Relaxed structures: Ni3AuIn2

In Ni3AuIn2, every Au atom was replaced by Pd or Ag. Each began in the structure of Ni3AuIn2, and the atoms and the lattice relaxed within its symmetry.

Ni3AuIn2 (I4mm), relaxed in PBE (CP2K):
{"group": "I4mm", "cell": {"a": 3.96, "c": 12.642}, "sites": [["Au", "2a", 0, 0, 0.8734], ["In", "2a", 0, 0, 0.3356], ["In", "2a", 0, 0, 0.6525], ["Ni", "2a", 0, 0, 0.1221], ["Ni", "4b", 0, 0.5, 0.0082]]}

Ni3PdIn2 (I4mm), unstable to distortion according to a learned potential, relaxed in PBE (CP2K):
{"group": "I4mm", "cell": {"a": 3.882, "c": 12.652}, "sites": [["In", "2a", 0, 0, 0.3439], ["In", "2a", 0, 0, 0.6514], ["Ni", "2a", 0, 0, 0.1263], ["Ni", "4b", 0, 0.5, 0.0059], ["Pd", "2a", 0, 0, 0.8667]]}

Ni3AgIn2 (I4mm), unstable to distortion according to a learned potential, relaxed in PBE (CP2K):
{"group": "I4mm", "cell": {"a": 3.95, "c": 12.661}, "sites": [["Ag", "2a", 0, 0, 0.8701], ["In", "2a", 0, 0, 0.3412], ["In", "2a", 0, 0, 0.6492], ["Ni", "2a", 0, 0, 0.1258], ["Ni", "4b", 0, 0.5, 0.0069]]}
